Relaxed structures: TiHf2C2N

A uniaxial stress strained TiHf2C2N along [110]. Positive strain is tensile. The atoms and the rest of the lattice relaxed, so that the only stress is the imposed one.

TiHf2C2N (I4mm), -1.5% uniaxial strain along [110], relaxed in PBEsol (VASP):
{"group": "Fmm2", "cell": {"a": 4.409, "b": 4.486, "c": 13.519}, "sites": [["C", "4a", 0, 0, 0.1646], ["C", "4a", 0, 0, 0.499], ["Hf", "4a", 0, 0, 0.3356], ["Hf", "4a", 0, 0, 0.6634], ["N", "4a", 0, 0, 0.8362], ["Ti", "4a", 0, 0, 0.0011]]}

TiHf2C2N (I4mm), -3% uniaxial strain along [110], relaxed in PBEsol (VASP):
{"group": "Fmm2", "cell": {"a": 4.342, "b": 4.497, "c": 13.56}, "sites": [["C", "4a", 0, 0, 0.1649], ["C", "4a", 0, 0, 0.499], ["Hf", "4a", 0, 0, 0.3356], ["Hf", "4a", 0, 0, 0.6632], ["N", "4a", 0, 0, 0.8361], ["Ti", "4a", 0, 0, 0.0012]]}

TiHf2C2N (I4mm), -4.5% uniaxial strain along [110], relaxed in PBEsol (VASP):
{"group": "Fmm2", "cell": {"a": 4.275, "b": 4.51, "c": 13.599}, "sites": [["C", "4a", 0, 0, 0.1651], ["C", "4a", 0, 0, 0.4989], ["Hf", "4a", 0, 0, 0.3357], ["Hf", "4a", 0, 0, 0.663], ["N", "4a", 0, 0, 0.836], ["Ti", "4a", 0, 0, 0.0013]]}

TiHf2C2N (I4mm), -4.5% uniaxial strain along [110], other dimensions held, relaxed in PBEsol (VASP):
{"group": "Fmm2", "cell": {"a": 4.275, "b": 4.476, "c": 13.481}, "sites": [["C", "4a", 0, 0, 0.1649], ["C", "4a", 0, 0, 0.499], ["Hf", "4a", 0, 0, 0.3356], ["Hf", "4a", 0, 0, 0.6633], ["N", "4a", 0, 0, 0.8361], ["Ti", "4a", 0, 0, 0.0012]]}
